Monoclinic Ga2BNP2 from first principles

The starting structure is that of GaP (F-43m), with 1/3 of the P replaced by N and 1/3 of the Ga replaced by B in one ordered arrangement.

Method
We optimised the atoms and lattice with plane-wave r2SCAN in VASP, keeping the symmetry. We then ran the hybrid HSE06 (VASP) on the result. For comparison we relaxed it with PBEsol (VASP).

Computing times, on virtual CPUs of a shared Intel Xeon server
Method | k-points | One run
r2SCAN (VASP) | 11×9×11 | 3.2 min on 4 CPUs
PBEsol (VASP) | 11×9×11 | 4.5 min on 1 CPU
r2SCAN+rVV10 (VASP) | 11×9×11 | 4 min on 4 CPUs
MS0 (VASP) | 11×9×11 | 3.2 min on 4 CPUs
HSE06 (VASP) | 6×5×6 | 12 min on 16 CPUs
RPA@r2SCAN (VASP) | n/a | 27 min on 16 CPUs
One run is the wall time to compute the 6-atom cell from scratch, at fixed geometry with those k-points, plus any analysis of its bands, orbitals and charges, which differs between methods. The RPA's time for a cell covers about twenty starts of its program, on the primitive cell and several k-meshes, which count as one run.

The formation energy's elemental references include orthorhombic P.

Structure
The crystal is monoclinic (Cm). Its primitive cell in fractional coordinates:
a, b, c = 3.408, 4.889, 5.949 Å; α, β, γ = 64.79°, 106.64°, 90°
B 0.0243 0.9413 0.0487
N 0.1474 0.6315 0.2948
P 0.5054 0.1936 0.0107
P 0.8481 0.9316 0.6962
Ga 0.3164 0.6591 0.6327
Ga 0.6585 0.393 0.317

B has 1 N at 1.54 and 3 P at 2.03 to 2.06 Å.

Properties
Property | Method and value
Band gap (eV) | r2SCAN gives 0.55, HSE06 gives 1.09, PBEsol gives 0.20
Formation energy (eV/atom) | r2SCAN gives −0.395, PBEsol gives −0.348
Volume per atom (Å³) | r2SCAN gives 14.18, PBEsol gives 14.03
Harmonic-mean electron mass (m_e) | r2SCAN gives 0.344
Harmonic-mean hole mass (m_e) | r2SCAN gives 0.29

In r2SCAN the gap is indirect; the valence edge is mainly P p.

Stability
At 0 K, the machine-learned potential SevenNet-l3i5 finds no imaginary vibration in a supercell of 24 atoms. The RPA's numerical error is about 5 meV per atom in a crystal with a clear gap and 15 in one without, or at times three times that, so it doesn't resolve smaller differences. In RPA@r2SCAN (VASP), at the r2SCAN geometry, this crystal's formation energy from the elements is −0.392 eV/atom.